Relaxed structures: In4TeSe2S

One point defect at a time was put into In4TeSe2S: S-on-In antisite (site 1 of 4); Se-on-Te antisite; In interstitial. The perfect cell has 32 atoms. Its lattice was held, and the atoms relaxed.

In4TeSe2S (R3m), relaxed in PBE+D3(BJ) (VASP):
{"group": "R3m", "cell": {"a": 4.074, "c": 49.817}, "sites": [["In", "3a", 0, 0, 0.0539], ["In", "3a", 0, 0, 0.5045], ["In", "3a", 0, 0, 0.5605], ["In", "3a", 0, 0, 0.9978], ["S", "3a", 0, 0, 0.9153], ["Se", "3a", 0, 0, 0.3059], ["Se", "3a", 0, 0, 0.4128], ["Te", "3a", 0, 0, 0.8071]]}

A neutral S-on-In antisite (site 1 of 4) in In4TeSe2S (R3m), 32-atom cell, relaxed in PBE+D3(BJ) (VASP):
32
Lattice="8.148 0 0 -4.074 -7.0564 0 4.074 2.3521 -16.6055" pbc="T T T"
In 7.985 2.247 -16.54
In 7.845 -4.67 -16.236
Se 3.928 -0.063 -15.378
Se 8.103 -0.131 -15.364
Se 1.915 -3.539 -15.326
Se 5.783 -3.443 -15.195
S -0.031 -4.711 -12.419
S 4.054 -4.732 -12.365
S 2.025 -1.187 -12.388
S 6.083 -1.178 -12.395
In 4.058 -2.368 -11.311
In 8.126 -2.36 -11.339
In 6.072 1.169 -11.324
In 10.181 1.16 -11.302
In 4.079 -2.368 -8.514
In 8.156 -2.371 -8.539
In 2.094 1.161 -8.498
In 6.062 1.2 -8.522
Te 4.087 -4.74 -6.998
Te 2.041 -1.209 -6.975
Te 6.129 -1.17 -6.999
Te 0.009 -4.676 -6.882
Se -1.58 -5.929 -4.265
Se 0.112 -2.228 -4.098
Se 4.18 -2.461 -4.016
Se 2.476 -6.111 -3.482
In 6.361 -3.641 -2.984
In 1.99 -3.487 -2.869
In 4.128 -0.135 -2.714
S 4.103 -6.135 -1.937
In 6.012 -3.62 -0.184
In 1.949 -3.546 -0.066

A neutral Se-on-Te antisite in In4TeSe2S (R3m), 32-atom cell, relaxed in PBE+D3(BJ) (VASP):
{"group": "R3m", "cell": {"a": 8.148, "c": 49.817}, "sites": [["In", "3a", 0, 0, 0.0017], ["In", "3a", 0, 0, 0.4397], ["In", "3a", 0, 0, 0.4956], ["In", "3a", 0, 0, 0.9455], ["In", "9b", 0.0002, 0.5001, 0.0021], ["In", "9b", 0.0005, 0.5003, 0.946], ["In", "9b", 0.1672, 0.3344, 0.7734], ["In", "9b", 0.1692, 0.3385, 0.8296], ["S", "3a", 0, 0, 0.0849], ["S", "9b", 0.1671, 0.3342, 0.4185], ["Se", "3a", 0, 0, 0.1888], ["Se", "3a", 0, 0, 0.5873], ["Se", "3a", 0, 0, 0.694], ["Se", "9b", 0.0008, 0.5004, 0.694], ["Se", "9b", 0.1674, 0.3348, 0.9202], ["Te", "9b", 0.001, 0.5005, 0.1933]]}

A neutral In interstitial in In4TeSe2S (R3m), 32-atom cell, relaxed in PBE+D3(BJ) (VASP):
{"group": "R3m", "cell": {"a": 8.148, "c": 49.817}, "sites": [["In", "3a", 0, 0, 0.0095], ["In", "3a", 0, 0, 0.4302], ["In", "3a", 0, 0, 0.4849], ["In", "3a", 0, 0, 0.8878], ["In", "3a", 0, 0, 0.9541], ["In", "9b", 0.1681, 0.3362, 0.7711], ["In", "9b", 0.1696, 0.3393, 0.3379], ["In", "9b", 0.171, 0.342, 0.827], ["In", "9b", 0.1729, 0.3459, 0.2822], ["S", "3a", 0, 0, 0.0823], ["S", "9b", 0.1724, 0.3447, 0.4152], ["Se", "3a", 0, 0, 0.5871], ["Se", "3a", 0, 0, 0.6973], ["Se", "9b", 0.0037, 0.5018, 0.5922], ["Se", "9b", 0.1717, 0.3435, 0.0302], ["Te", "3a", 0, 0, 0.1936], ["Te", "9b", 0.0251, 0.5125, 0.1883]]}
